Relaxed structures: Pt7PdGeSi7

A uniaxial stress strained Pt7PdGeSi7 along [001]. Positive strain is tensile. Indices refer to the conventional cell of the ordered crystal (Pm). The atoms and the rest of the lattice relaxed, so that the only stress is the imposed one.

Pt7PdGeSi7 (Pm), relaxed in r2SCAN (VASP):
{"group": "Pm", "cell": {"a": 5.629, "b": 7.221, "c": 5.994, "beta": 90.15}, "sites": [["Ge", "1a", 0.6797, 0, 0.0862], ["Pd", "1b", 0.4983, 0.5, 0.698], ["Pt", "1a", 0.4904, 0, 0.69], ["Pt", "1a", 0.9973, 0, 0.7973], ["Pt", "1b", 0.9972, 0.5, 0.8013], ["Pt", "2c", 0.0067, 0.2536, 0.1941], ["Pt", "2c", 0.5016, 0.2587, 0.3133], ["Si", "1a", 0.1789, 0, 0.4146], ["Si", "1b", 0.1818, 0.5, 0.4197], ["Si", "1b", 0.6804, 0.5, 0.0817], ["Si", "2c", 0.318, 0.2516, 0.9177], ["Si", "2c", 0.8216, 0.2493, 0.5805]]}

Pt7PdGeSi7 (Pm), relaxed in PBEsol (VASP):
{"group": "Pm", "cell": {"a": 5.59, "b": 7.216, "c": 5.954, "beta": 90.13}, "sites": [["Ge", "1a", 0.6782, 0, 0.0878], ["Pd", "1b", 0.5025, 0.5, 0.6957], ["Pt", "1a", 0.0015, 0, 0.8002], ["Pt", "1a", 0.4948, 0, 0.6874], ["Pt", "1b", 0.0009, 0.5, 0.804], ["Pt", "2c", 0.0033, 0.2539, 0.1925], ["Pt", "2c", 0.498, 0.2586, 0.3146], ["Si", "1a", 0.1785, 0, 0.4124], ["Si", "1b", 0.1808, 0.5, 0.4188], ["Si", "1b", 0.6796, 0.5, 0.0831], ["Si", "2c", 0.3188, 0.2518, 0.9152], ["Si", "2c", 0.8217, 0.2493, 0.5829]]}

Pt7PdGeSi7 (Pm), -0.75% uniaxial strain along [001], relaxed in r2SCAN (VASP):
{"group": "Pm", "cell": {"a": 5.639, "b": 7.245, "c": 5.949, "beta": 90.17}, "sites": [["Ge", "1a", 0.6794, 0, 0.0874], ["Pd", "1b", 0.4985, 0.5, 0.6978], ["Pt", "1a", 0.4902, 0, 0.6899], ["Pt", "1a", 0.9973, 0, 0.7977], ["Pt", "1b", 0.9974, 0.5, 0.8017], ["Pt", "2c", 0.0066, 0.2535, 0.1936], ["Pt", "2c", 0.5014, 0.2587, 0.3133], ["Si", "1a", 0.1782, 0, 0.4138], ["Si", "1b", 0.1814, 0.5, 0.4187], ["Si", "1b", 0.6804, 0.5, 0.0828], ["Si", "2c", 0.3185, 0.2516, 0.9168], ["Si", "2c", 0.8221, 0.2494, 0.5814]]}

Pt7PdGeSi7 (Pm), -0.75% uniaxial strain along [001], relaxed in PBEsol (VASP):
{"group": "Pm", "cell": {"a": 5.6, "b": 7.242, "c": 5.909, "beta": 90.15}, "sites": [["Ge", "1a", 0.6779, 0, 0.0892], ["Pd", "1b", 0.5027, 0.5, 0.6955], ["Pt", "1a", 0.0015, 0, 0.8006], ["Pt", "1a", 0.4945, 0, 0.6874], ["Pt", "1b", 0.0011, 0.5, 0.8043], ["Pt", "2c", 0.0032, 0.2537, 0.1921], ["Pt", "2c", 0.4977, 0.2586, 0.3147], ["Si", "1a", 0.1777, 0, 0.4114], ["Si", "1b", 0.1805, 0.5, 0.4177], ["Si", "1b", 0.6796, 0.5, 0.0843], ["Si", "2c", 0.3193, 0.2518, 0.9141], ["Si", "2c", 0.8221, 0.2494, 0.5839]]}

Pt7PdGeSi7 (Pm), +0.75% uniaxial strain along [001], relaxed in r2SCAN (VASP):
{"group": "Pm", "cell": {"a": 5.616, "b": 7.201, "c": 6.039, "beta": 90.13}, "sites": [["Ge", "1a", 0.6799, 0, 0.0849], ["Pd", "1b", 0.498, 0.5, 0.6984], ["Pt", "1a", 0.4908, 0, 0.69], ["Pt", "1a", 0.9975, 0, 0.7968], ["Pt", "1b", 0.9969, 0.5, 0.8009], ["Pt", "2c", 0.0068, 0.2537, 0.1946], ["Pt", "2c", 0.5018, 0.2587, 0.3132], ["Si", "1a", 0.1797, 0, 0.4153], ["Si", "1b", 0.1823, 0.5, 0.4205], ["Si", "1b", 0.6804, 0.5, 0.0807], ["Si", "2c", 0.3175, 0.2516, 0.9185], ["Si", "2c", 0.8212, 0.2493, 0.5798]]}

Pt7PdGeSi7 (Pm), +0.75% uniaxial strain along [001], relaxed in PBEsol (VASP):
{"group": "Pm", "cell": {"a": 5.58, "b": 7.191, "c": 5.999, "beta": 90.11}, "sites": [["Ge", "1a", 0.6784, 0, 0.0866], ["Pd", "1b", 0.5022, 0.5, 0.6959], ["Pt", "1a", 0.0015, 0, 0.7999], ["Pt", "1a", 0.4949, 0, 0.6875], ["Pt", "1b", 0.0006, 0.5, 0.8037], ["Pt", "2c", 0.0035, 0.254, 0.1929], ["Pt", "2c", 0.4982, 0.2586, 0.3145], ["Si", "1a", 0.1791, 0, 0.4133], ["Si", "1b", 0.1811, 0.5, 0.4199], ["Si", "1b", 0.6796, 0.5, 0.0819], ["Si", "2c", 0.3183, 0.2518, 0.9162], ["Si", "2c", 0.8213, 0.2493, 0.582]]}

Pt7PdGeSi7 (Pm), +1.5% uniaxial strain along [001], relaxed in r2SCAN (VASP):
{"group": "Pm", "cell": {"a": 5.604, "b": 7.18, "c": 6.084, "beta": 90.11}, "sites": [["Ge", "1a", 0.68, 0, 0.0838], ["Pd", "1b", 0.4978, 0.5, 0.6987], ["Pt", "1a", 0.491, 0, 0.6899], ["Pt", "1a", 0.9974, 0, 0.7965], ["Pt", "1b", 0.9966, 0.5, 0.8005], ["Pt", "2c", 0.007, 0.2539, 0.1951], ["Pt", "2c", 0.502, 0.2587, 0.3132], ["Si", "1a", 0.1804, 0, 0.416], ["Si", "1b", 0.1828, 0.5, 0.4214], ["Si", "1b", 0.6804, 0.5, 0.0798], ["Si", "2c", 0.3169, 0.2516, 0.9193], ["Si", "2c", 0.8208, 0.2493, 0.579]]}

Pt7PdGeSi7 (Pm), +1.5% uniaxial strain along [001], relaxed in PBEsol (VASP):
{"group": "Pm", "cell": {"a": 5.571, "b": 7.166, "c": 6.043, "beta": 90.09}, "sites": [["Ge", "1a", 0.6786, 0, 0.0853], ["Pd", "1b", 0.5019, 0.5, 0.6961], ["Pt", "1a", 0.0014, 0, 0.7996], ["Pt", "1a", 0.495, 0, 0.6875], ["Pt", "1b", 0.0002, 0.5, 0.8034], ["Pt", "2c", 0.0038, 0.2542, 0.1934], ["Pt", "2c", 0.4985, 0.2587, 0.3145], ["Si", "1a", 0.1798, 0, 0.4141], ["Si", "1b", 0.1815, 0.5, 0.421], ["Si", "1b", 0.6796, 0.5, 0.0807], ["Si", "2c", 0.3178, 0.2518, 0.9172], ["Si", "2c", 0.8208, 0.2493, 0.5811]]}

Pt7PdGeSi7 (Pm), +1.5% uniaxial strain along [001], other dimensions held, relaxed in r2SCAN (VASP):
{"group": "Pm", "cell": {"a": 5.628, "b": 7.223, "c": 6.084, "beta": 90.15}, "sites": [["Ge", "1a", 0.6805, 0, 0.0847], ["Pd", "1b", 0.4967, 0.5, 0.6992], ["Pt", "1a", 0.4893, 0, 0.6904], ["Pt", "1a", 0.9959, 0, 0.7957], ["Pt", "1b", 0.9957, 0.5, 0.8001], ["Pt", "2c", 0.0083, 0.2538, 0.1954], ["Pt", "2c", 0.5032, 0.2589, 0.3129], ["Si", "1a", 0.1806, 0, 0.4156], ["Si", "1b", 0.1835, 0.5, 0.4206], ["Si", "1b", 0.6814, 0.5, 0.0806], ["Si", "2c", 0.3163, 0.2515, 0.9187], ["Si", "2c", 0.8205, 0.2494, 0.5795]]}

Pt7PdGeSi7 (Pm), +1.5% uniaxial strain along [001], other dimensions held, relaxed in PBEsol (VASP):
{"group": "Pm", "cell": {"a": 5.59, "b": 7.216, "c": 6.043, "beta": 90.14}, "sites": [["Ge", "1a", 0.6792, 0, 0.0863], ["Pd", "1b", 0.5009, 0.5, 0.6966], ["Pt", "1a", 0.0001, 0, 0.7989], ["Pt", "1a", 0.4937, 0, 0.6879], ["Pt", "1b", 0.9994, 0.5, 0.803], ["Pt", "2c", 0.0048, 0.2541, 0.1937], ["Pt", "2c", 0.4996, 0.2588, 0.3142], ["Si", "1a", 0.1801, 0, 0.4135], ["Si", "1b", 0.1823, 0.5, 0.42], ["Si", "1b", 0.6805, 0.5, 0.0818], ["Si", "2c", 0.3171, 0.2517, 0.9164], ["Si", "2c", 0.8205, 0.2494, 0.5818]]}
